Relaxed structures: Sr2RuRhSi2

One point defect at a time was put into Sr2RuRhSi2: Si vacancy; Rh-on-Si antisite; B interstitial. The perfect cell has 24 atoms. Its lattice was held, and the atoms relaxed.

A neutral Si vacancy in Sr2RuRhSi2 (P-4m2), 24-atom cell, relaxed in PBEsol:
23
Lattice="0 8.3447 0 -8.3447 0 0 4.1724 4.1724 7.7711" pbc="T T T"
Ru -4.172 4.164 0.018
Rh -6.263 6.259 0.016
Rh -2.082 6.259 0.016
Ru -4.172 8.353 0.018
Si -6.252 4.179 1.099
Si -2.093 4.179 1.099
Si -6.252 8.338 1.099
Si -2.093 8.338 1.099
Sr -4.172 2.086 2.401
Sr 0 2.086 2.359
Sr 0 6.259 2.398
Sr -4.172 6.259 2.452
Sr -2.019 4.105 5.417
Sr 2.019 4.105 5.417
Sr -2.019 8.412 5.417
Sr 2.019 8.412 5.417
Si -4.172 6.259 6.576
Si 0 6.259 6.676
Si -4.172 10.431 6.665
Ru -4.172 4.189 7.74
Rh -2.103 6.259 7.745
Rh 2.103 6.259 7.745
Ru -4.172 8.328 7.74

A neutral Rh-on-Si antisite in Sr2RuRhSi2 (P-4m2), 24-atom cell, relaxed in PBEsol:
24
Lattice="0 8.3447 0 -8.3447 0 0 4.1724 4.1724 7.7711" pbc="T T T"
Rh -6.257 2.086 0.042
Rh -2.087 2.086 0.042
Rh -6.246 6.259 0.019
Rh -2.099 6.259 0.019
Ru 0 4.163 0.053
Ru 0 8.354 0.053
Si -6.229 4.191 1.147
Si -2.115 4.191 1.147
Si -6.229 8.326 1.147
Si -2.115 8.326 1.147
Sr -4.172 2.086 2.442
Sr -4.172 6.259 2.413
Sr 0 6.259 2.439
Sr 0 2.086 2.56
Sr -2.056 4.121 5.362
Sr 2.056 4.121 5.362
Sr -2.056 8.396 5.362
Sr 2.056 8.396 5.362
Rh 0 10.431 6.021
Si -4.172 6.259 6.697
Si 0 6.259 6.671
Si -4.172 10.431 6.697
Ru 0 8.37 7.751
Ru 0 12.492 7.751

A neutral B interstitial in Sr2RuRhSi2 (P-4m2), 24-atom cell, relaxed in PBEsol:
25
Lattice="0 8.3447 0 -8.3447 0 0 4.1724 4.1724 7.7711" pbc="T T T"
Rh -6.304 6.454 0.049
Ru -4.304 0.118 0.087
B -6.476 0.241 0.435
Si -2.056 4.23 1.033
Si -6.27 4.281 1.088
Si -2.113 8.439 1.104
Sr 0.105 2.063 2.291
Si -5.873 8.119 2.253
Sr -4.127 2.237 2.417
Sr -0.021 6.34 2.389
Sr -3.936 6.093 2.561
Sr -2.034 4.216 5.258
Sr 2.006 4.251 5.253
Sr -2.082 8.503 5.266
Sr 2.056 8.452 5.26
Si -4.226 6.388 6.409
Si -4.176 10.522 6.526
Si -0.015 6.323 6.561
Si -0.051 10.576 6.655
Ru -4.237 4.305 7.554
Rh -2.143 6.387 7.581
Rh 2.067 6.334 7.677
Ru -4.165 8.442 7.665
Ru -0.021 8.441 7.708
Rh 2.07 10.535 7.716
